Relaxed structures: YNi2B2C

The amount of Au in YNi2B2C was varied, by putting it in place of one Ni atom in cells of 30 and 12 atoms. In each cell the atoms and the lattice relaxed.

Au substituting for Ni in YNi2B2C (I4/mmm), 10% Au, relaxed in PBEsol (VASP):
{"group": "I-4", "cell": {"a": 7.888, "c": 10.455}, "sites": [["Au", "2c", 0, 0.5, 0.25], ["B", "4e", 0, 0, 0.1429], ["B", "8g", 0.0992, 0.6993, 0.6458], ["B", "8g", 0.1077, 0.7153, 0.3617], ["C", "2a", 0, 0, 0], ["C", "8g", 0.1007, 0.7009, 0.503], ["Ni", "2d", 0, 0.5, 0.75], ["Ni", "8g", 0.0999, 0.2008, 0.7503], ["Ni", "8g", 0.1012, 0.1942, 0.2494], ["Y", "2b", 0, 0, 0.5], ["Y", "8g", 0.0999, 0.7007, 0.9958]]}

Au substituting for Ni in YNi2B2C (I4/mmm), 25% Au, relaxed in PBEsol (VASP):
12
Lattice="-3.5614 3.5614 0 -3.561 -3.561 0 1.7805 1.7805 5.3312" pbc="T T T"
C -3.567 0.006 0
Y -5.331 1.77 0
Y -1.791 1.791 0
C -3.556 3.556 0
B -3.552 0.147 1.474
B -3.57 3.414 1.474
Ni -1.781 0 2.666
Ni -3.561 1.781 2.666
Au 0 1.781 2.666
Ni -1.781 3.561 2.666
B -5.195 1.79 3.857
B -1.928 1.772 3.857

Au substituting for Ni in YNi2B2C (I4/mmm), 25% Au, relaxed in r2SCAN (GPAW):
12
Lattice="-3.5827 3.5827 0 -3.5847 -3.5847 0 1.7923 1.7923 5.3805" pbc="T T T"
C -3.594 0.009 0
Y -5.367 1.782 0
Y -1.8 1.8 0
C -3.572 3.572 0
B -3.573 0.162 1.468
B -3.593 3.42 1.468
Ni -1.792 0 2.69
Ni -3.583 1.791 2.69
Au 0 1.792 2.69
Ni -1.791 3.583 2.69
B -5.212 1.801 3.913
B -1.954 1.781 3.913
